Computed properties of Hf2ZrVN4 (P-6m2)

This crystal was modelled from Hf2ZrTiN4 (P-6m2; itself made from ZrN by substitution) by replacing Ti by V.

Structure relaxed by r2SCAN in our DFT code. Relaxed separately: PBEsol (our DFT code).

Computing times, on virtual CPUs of a shared AMD EPYC server
Method | k-points | One run
r2SCAN (our DFT code) | 14×14×4 | 81 s on 1 CPU
PBEsol (our DFT code) | 14×14×4 | 60 s on 1 CPU
TM (VASP) | 14×14×4 | not given
r2SCAN+D3(BJ)-ATM+SOC (our DFT code) | 14×14×4 | 1.8 min on 2 CPUs
HSE06 (our DFT code) | 11×11×3 | 80 s on 4 CPUs
One run is the wall time to compute the 8-atom cell from scratch, at fixed geometry with those k-points, plus any analysis of its bands, orbitals and charges, which differs between methods.

The resistivity is only the part that phonons cause in a perfect, ordered crystal, by the Boltzmann equation with harmonic phonons and no thermal expansion. In tests, half of 74 compounds measured 1.1 to 2 times r2SCAN's value, or 1.2 to 2.1 times PBEsol's, in part from their defects. A quarter measured more, carbides often several times as much, and a few about a third less than was computed. Spin-orbit coupling is left out, and can matter with Hf: in tests with Ta, W, Re, Ir and Pt, leaving it out put the resistivity 4 to 36% low. With a mean free path under about 3 nm a real metal's resistivity begins to saturate. That is left out, and may be why PBEsol puts titanium's and vanadium's about 25% high. Vanadium's is 60% high in r2SCAN, which makes its coupling too strong. The mean over directions is the inverse of the mean conductivity, and is near a polycrystal's value.

The crystal is hexagonal (P-6m2). Its primitive cell in POSCAR format:
Hf2ZrVN4
1.0
3.0688 0 0
-1.5344 2.6577 0
0 0 10.7858
N V Zr Hf
4 1 1 2
Direct
0.6667 0.3333 0.8695
0.6667 0.3333 0.1305
0.6667 0.3333 0.3862
0.6667 0.3333 0.6138
0 0 0.5
0 0 0
0.3333 0.6667 0.2564
0.3333 0.6667 0.7436

Method | Formation energy (eV/atom) | Volume per atom (Å³) | Resistivity from phonons at 300 K (mean over directions), in μΩ cm | Bulk modulus (GPa)
r2SCAN | −1.580 | 11.00 | n/a | n/a
PBEsol | −1.581 | 10.78 | 64.7 | 278

It has no band gap in r2SCAN, and the states at the Fermi level are mainly Hf d and V d. It has none in HSE06 either.

At 0 K, r2SCAN finds an imaginary vibration in a supercell of 576 atoms, which may only come from too few k-points, though PBEsol finds no imaginary vibration in a supercell of 400 atoms.